Computed properties of Mo2PtNi (P2/m)

Mo2PtNi was derived from Fe2PtNi (P2/m; itself made from Ni by substitution) by replacing Fe by Mo.

The geometry is from PBE (Quantum ESPRESSO, 45 Ry cutoff) under symmetry constraints. Values from the machine-learned potential MACE-MPA-0 follow a separate relaxation.

Computing times, on virtual CPUs of a shared server
Method | k-points | One run
PBE (Quantum ESPRESSO) | 9×14×9 | 2.1 min on 8 CPUs
MACE-MPA-0 | n/a | under 1 s on 1 CPU
One run is the wall time to compute the 4-atom cell from scratch, at fixed geometry with those k-points, plus any analysis of its bands, orbitals and charges, which differs between methods.

A machine-learned potential finds that this structure, once disturbed, distorts and gains at least 151 meV per atom. The density of states is a broadened average over interpolated bands, and can be 20% or more from the value at the Fermi level itself. The properties listed below are for a state with no moment on Ni. The Fermi velocity is from interpolated bands, which at times puts it 10 to 20% too low.

data_Mo2PtNi
_symmetry_space_group_name_H-M 'P2/m'
_symmetry_Int_Tables_number 10
_cell_length_a 4.538
_cell_length_b 2.819
_cell_length_c 4.748
_cell_angle_alpha 90
_cell_angle_beta 107.04
_cell_angle_gamma 90
loop_
_atom_site_label
_atom_site_fract_x
_atom_site_fract_y
_atom_site_fract_z
Mo1 0 0 0
Mo2 0.5 0.5 0
Ni1 0.5 0 0.5
Pt1 0 0.5 0.5

Formation energy (eV/atom): PBE gives 0.018, MACE-MPA-0 gives 0.010
Volume per atom (Å³): PBE gives 14.52, MACE-MPA-0 gives 14.53
Bulk modulus (GPa): MACE-MPA-0 gives 231
Density of states at E_F (states/eV per atom): PBE gives 1.05
Highest phonon at Γ (cm⁻¹): MACE-MPA-0 gives 164
Mean Fermi velocity (10⁵ m/s): PBE gives 4.4

It has no band gap in PBE, and the states at the Fermi level are mainly Mo d and Ni d. Local-orbital PBE in the program SIESTA disagrees on the highest TO phonon at Γ, giving 229 cm⁻¹. The force field EAM has no result, as it relaxes the crystal to another structure.

At 0 K, local-orbital PBE in the program SIESTA finds no imaginary vibration at the zone centre.